Relaxed structures: InAlB4N6

One point defect at a time was put into InAlB4N6: B vacancy (site 2 of 4); B vacancy (site 4 of 4). The perfect cell has 36 atoms. Its lattice was held, and the atoms relaxed.

A neutral B vacancy (site 2 of 4) in InAlB4N6 (Cm), 36-atom cell, spin-polarized, relaxed in PBEsol (VASP):
35
Lattice="1.682 0 -6.4499 -5.3203 4.1421 -0.0275 5.3203 4.1421 0.0275" pbc="T T T"
B 4.098 4.142 -6.344
N -1.387 4.142 -5.991
N 3.907 2.768 -5.763
N 3.907 5.517 -5.763
N 1.726 1.339 -5.354
N 1.726 6.945 -5.354
N 1.799 4.142 -5.164
B -2.774 4.142 -5.061
B 2.565 2.706 -4.915
B 2.565 5.579 -4.915
Al 0.005 4.142 -4.593
Al 0.038 1.35 -4.472
Al 0.038 6.934 -4.472
N 2.725 2.437 -3.449
N -0.076 2.783 -3.367
N -2.429 4.142 -3.45
N -0.076 5.501 -3.367
N 2.725 5.847 -3.449
N 5.475 4.142 -3.267
B -1.685 2.828 -2.9
B -1.685 5.457 -2.9
B 1.468 2.666 -2.615
B -3.856 4.142 -2.592
B 1.468 5.619 -2.615
N 1.722 4.142 -1.937
N 1.407 1.386 -1.638
N 1.407 6.898 -1.638
N -1.666 2.859 -1.351
N -1.666 5.425 -1.351
N 2.996 4.142 -1.209
In -0.54 1.268 -1.013
In -0.54 7.016 -1.013
In -0.126 4.142 -0.795
B -2.918 2.847 -0.513
B -2.918 5.437 -0.513

A neutral B vacancy (site 4 of 4) in InAlB4N6 (Cm), 36-atom cell, spin-polarized, relaxed in PBEsol (VASP):
35
Lattice="1.682 0 -6.4499 -5.3203 4.1421 -0.0275 5.3203 4.1421 0.0275" pbc="T T T"
N 4.155 2.761 -6.178
N -1.398 4.129 -6.013
N 3.922 5.536 -5.985
N 1.67 1.116 -5.13
N 1.67 4.406 -5.13
N 1.798 6.904 -5.149
B -2.739 4.104 -4.944
B 2.581 5.561 -4.916
Al -0.051 1.364 -4.569
Al -0.051 4.159 -4.569
Al -0.056 6.904 -4.619
N -0.094 2.761 -3.401
N -2.436 4.115 -3.392
N 5.188 4.119 -3.37
N -0.132 5.546 -3.397
N 2.885 5.55 -3.364
N 2.859 2.761 -3.2
B -1.645 2.761 -2.867
B 3.67 4.162 -2.869
B -1.65 5.503 -2.897
B 1.392 2.761 -2.582
B -3.98 4.129 -2.596
B 1.34 5.536 -2.569
N 1.372 1.362 -1.733
N 1.372 4.161 -1.733
N 1.357 6.904 -1.713
N 3.658 4.216 -1.368
N -1.662 5.449 -1.395
N -1.683 2.761 -1.343
In -0.406 6.904 -0.69
In -0.307 1.416 -0.626
In -0.307 4.107 -0.626
B -2.923 5.512 -0.572
B -2.961 2.761 -0.521
B 2.398 4.153 -0.544
